Hexagonal Ta4ZnGeC2 from first principles

Ta4ZnGeC2 was built from V4ZnGeC2 (P-6m2) by replacing V by Ta.

How was it computed?
r2SCAN: meta-GGA DFT (our DFT code), gave the structure
PBEsol: plane-wave DFT (our DFT code), relaxed for itself

Computing times, on virtual CPUs of a shared AMD EPYC server
Method | k-points | One run
r2SCAN (our DFT code) | 16×16×3 | 59 s on 1 CPU
PBEsol (our DFT code) | 16×16×3 | 41 s on 1 CPU
rSCAN (GPAW) | 16×16×3 | not given
TM (VASP) | 16×16×3 | not given
HSE06 (our DFT code) | 13×13×3 | 45 s on 8 CPUs
HSEsol (our DFT code) | 13×13×3 | 38 s on 8 CPUs
One run is the wall time to compute the 8-atom cell from scratch, at fixed geometry with those k-points, plus any analysis of its bands, orbitals and charges, which differs between methods.

The formation energy's elemental references include diamond-cubic C. The resistivity is only the part that phonons cause in a perfect, ordered crystal, by the Boltzmann equation with harmonic phonons and no thermal expansion. In tests, half of 74 compounds measured 1.1 to 2 times r2SCAN's value, or 1.2 to 2.1 times PBEsol's, in part from their defects. A quarter measured more, carbides often several times as much, and a few about a third less than was computed. Spin-orbit coupling is left out, and can matter with Ta: in tests with Ta, W, Re, Ir and Pt, leaving it out put the resistivity 4 to 36% low. The mean over directions is the inverse of the mean conductivity, and is near a polycrystal's value.

Where are the atoms?
data_Ta4ZnGeC2
_symmetry_space_group_name_H-M 'P-6m2'
_symmetry_Int_Tables_number 187
_cell_length_a 3.183
_cell_length_b 3.183
_cell_length_c 12.95
_cell_angle_alpha 90
_cell_angle_beta 90
_cell_angle_gamma 120
loop_
_atom_site_label
_atom_site_fract_x
_atom_site_fract_y
_atom_site_fract_z
C1 0.3333 0.6667 0.2557
Ta1 0.6667 0.3333 0.3489
Ta2 0 0 0.1664
Zn1 0.6667 0.3333 0
Ge1 0 0 0.5

What does the calculation predict?
Formation energy (eV/atom): r2SCAN gives −0.491, PBEsol gives −0.490
Volume per atom (Å³): r2SCAN gives 14.20, PBEsol gives 13.99
Resistivity from phonons at 300 K (mean over directions), in μΩ cm: r2SCAN gives 63.0, PBEsol gives 53.6
Bulk modulus (GPa): PBEsol gives 205

It has no band gap in r2SCAN, and the states at the Fermi level are mainly Ta d. It has none in HSE06 or HSEsol either.

What is known of its stability?
At 0 K, r2SCAN finds no imaginary vibration in a supercell of 400 atoms.